Relaxed structures: ThIrGa

In ThIrGa, one Ir atom in 9 (next to 3 Ga and 6 Th) was replaced by Cu, Ru or Ag. All runs used one cell of 27 atoms, in which the atoms and the lattice relaxed.

Cu substituting for Ir (next to 3 Ga and 6 Th) in ThIrGa (P31m), 1 in 9, relaxed in r2SCAN:
{"group": "R3", "cell": {"a": 12.505, "c": 12.283}, "sites": [["Cu", "3a", 0, 0, 0.3341], ["Ga", "9b", 0.0752, 0.5877, 0.6658], ["Ga", "9b", 0.0767, 0.825, 0.3339], ["Ga", "9b", 0.0768, 0.5894, 0.3335], ["Ir", "3a", 0, 0, 0.0004], ["Ir", "3a", 0, 0, 0.6656], ["Ir", "9b", 0.0002, 0.6662, 0.8332], ["Ir", "9b", 0.0048, 0.3381, 0.9999], ["Th", "9b", 0.1938, 0.4702, 0.1709], ["Th", "9b", 0.1942, 0.4713, 0.8299], ["Th", "9b", 0.1943, 0.471, 0.4994]]}

Cu substituting for Ir (next to 3 Ga and 6 Th) in ThIrGa (P31m), 1 in 9, relaxed in PBEsol:
{"group": "R3", "cell": {"a": 12.352, "c": 12.244}, "sites": [["Cu", "3a", 0, 0, 0.6673], ["Ga", "9b", 0.0765, 0.5872, 0.9992], ["Ga", "9b", 0.0772, 0.826, 0.6672], ["Ga", "9b", 0.0775, 0.5882, 0.6668], ["Ir", "3a", 0, 0, 0.3337], ["Ir", "3a", 0, 0, 0.9991], ["Ir", "9b", 0.0002, 0.6662, 0.1665], ["Ir", "9b", 0.0045, 0.3377, 0.3333], ["Th", "9b", 0.1939, 0.4704, 0.5038], ["Th", "9b", 0.1942, 0.4714, 0.1636], ["Th", "9b", 0.1943, 0.471, 0.8328]]}

Ru substituting for Ir (next to 3 Ga and 6 Th) in ThIrGa (P31m), 1 in 9, relaxed in r2SCAN:
{"group": "R3", "cell": {"a": 12.479, "c": 12.301}, "sites": [["Ga", "9b", 0.0762, 0.8216, 0.6666], ["Ga", "9b", 0.077, 0.5892, 0.6669], ["Ga", "9b", 0.0772, 0.8211, 0.3334], ["Ir", "3a", 0, 0, 0.0006], ["Ir", "3a", 0, 0, 0.3324], ["Ir", "9b", 0.0003, 0.6667, 0.8334], ["Ir", "9b", 0.0004, 0.3334, 0.6665], ["Ru", "3a", 0, 0, 0.6669], ["Th", "9b", 0.1934, 0.0558, 0.833], ["Th", "9b", 0.1934, 0.0553, 0.5003], ["Th", "9b", 0.1941, 0.4717, 0.8333]]}

Ru substituting for Ir (next to 3 Ga and 6 Th) in ThIrGa (P31m), 1 in 9, relaxed in PBEsol:
{"group": "R3", "cell": {"a": 12.337, "c": 12.25}, "sites": [["Ga", "9b", 0.0774, 0.8234, 0.3332], ["Ga", "9b", 0.0779, 0.5883, 0.3335], ["Ga", "9b", 0.0781, 0.5884, 0.6668], ["Ir", "3a", 0, 0, 0.6672], ["Ir", "3a", 0, 0, 0.999], ["Ir", "9b", 0, 0.6669, 0.8334], ["Ir", "9b", 0.0004, 0.3335, 0.3332], ["Ru", "3a", 0, 0, 0.3335], ["Th", "9b", 0.1934, 0.0559, 0.4996], ["Th", "9b", 0.1935, 0.0555, 0.167], ["Th", "9b", 0.1942, 0.4716, 0.5]]}

Ag substituting for Ir (next to 3 Ga and 6 Th) in ThIrGa (P31m), 1 in 9, relaxed in r2SCAN:
{"group": "R3", "cell": {"a": 12.559, "c": 12.324}, "sites": [["Ag", "3a", 0, 0, 0.334], ["Ga", "9b", 0.0745, 0.5869, 0.6657], ["Ga", "9b", 0.0766, 0.8215, 0.6666], ["Ga", "9b", 0.0776, 0.822, 0.3345], ["Ir", "3a", 0, 0, 0.0008], ["Ir", "3a", 0, 0, 0.6651], ["Ir", "9b", 0.0003, 0.6669, 0.8333], ["Ir", "9b", 0.0052, 0.3382, 0.9999], ["Th", "9b", 0.1915, 0.467, 0.174], ["Th", "9b", 0.1926, 0.4676, 0.8262], ["Th", "9b", 0.195, 0.0571, 0.8332]]}

Ag substituting for Ir (next to 3 Ga and 6 Th) in ThIrGa (P31m), 1 in 9, relaxed in PBEsol:
{"group": "R3", "cell": {"a": 12.402, "c": 12.288}, "sites": [["Ag", "3a", 0, 0, 0.334], ["Ga", "9b", 0.0759, 0.5867, 0.6657], ["Ga", "9b", 0.0779, 0.8233, 0.6666], ["Ga", "9b", 0.0781, 0.8233, 0.3344], ["Ir", "3a", 0, 0, 0.0006], ["Ir", "3a", 0, 0, 0.6653], ["Ir", "9b", 0.0003, 0.6668, 0.8333], ["Ir", "9b", 0.0049, 0.3378, 0.9999], ["Th", "9b", 0.1918, 0.4673, 0.1734], ["Th", "9b", 0.1926, 0.4679, 0.8269], ["Th", "9b", 0.1951, 0.057, 0.8332]]}
